Crystal record: La2CdSi (Pmmm)

La2CdSi was built from La2AgSi (Pmmm) by replacing Ag by Cd.

How was it computed?
We optimised the atoms and lattice with plane-wave r2SCAN in our DFT code, keeping the symmetry. For comparison we relaxed it with the hybrid HSE06 (our DFT code).

Computing times, on virtual CPUs of a shared AMD EPYC server
Method | k-points | One run
r2SCAN (our DFT code) | 11×10×5 | 52 s on 1 CPU
MS-B86bl (VASP) | 11×10×5 | not given
r2SCAN+SOC (our DFT code) | 11×10×5 | 77 s on 1 CPU
HSE06 (our DFT code) | 9×8×4 | 57 s on 2 CPUs
One run is the wall time to compute the 4-atom cell from scratch, at fixed geometry with those k-points, plus any analysis of its bands, orbitals and charges, which differs between methods.

The plasma energy is the unscreened one, from the bands' slopes on the Fermi surface, which was sampled on a fine grid of its own, and not on the k-mesh. It is not the plasmon's energy, which is shifted by transitions between bands. Among metals that have been measured, Drude fits to optical data mostly come within 10% of such values for simple and noble metals. They are up to about 40% lower for transition metals and their compounds, and lower still for strongly correlated ones. The mean over directions is a root mean square. The product ρλ of resistivity and mean free path follows from the Fermi surface alone, which was sampled on a fine grid of its own, and not on the k-mesh. It assumes one mean free path λ for all electrons, and gives neither ρ nor λ by itself. The smaller it is, the less resistivity a thin film's or wire's surfaces add. As a guide to real films it is rough: among metals that have been measured, fits to resistivity against thickness match it for some, and are larger for most, at times tenfold. The mean over directions is a harmonic one. HSE06 tends to make a metal's bands too wide and its moments too large, so a GGA is often nearer to measurement.

What does the calculation predict?
Property | Method and value
Formation energy (eV/atom) | r2SCAN gives −0.506, HSE06 gives −0.508
Volume per atom (Å³) | r2SCAN gives 27.68, HSE06 gives 27.67
Drude plasma energy (mean over directions), in eV | r2SCAN gives 3.10
Resistivity times mean free path, ρλ (mean over directions), in 10⁻¹⁶ Ω m² | r2SCAN gives 24.2

It has no band gap in r2SCAN, and the states at the Fermi level are mainly La d. It has none in HSE06 either.

What is known of its stability?
At 0 K, PBEsol in our DFT code finds an imaginary vibration in a supercell of 96 atoms, which may only come from too few k-points, though HSE06 finds no imaginary vibration at the zone centre. The machine-learned potential MACE-MPA-0 relaxes the crystal into a higher symmetry, or very nearly so.

Where are the atoms?
The crystal is orthorhombic (Pmmm). Its primitive cell in POSCAR format:
La2CdSi
1.0
3.6375 0 0
0 4.0734 0
0 0 7.4722
Si Cd La
1 1 2
Direct
0.5 0.5 0.5
0.5 0.5 0
0 0 0.2776
0 0 0.7224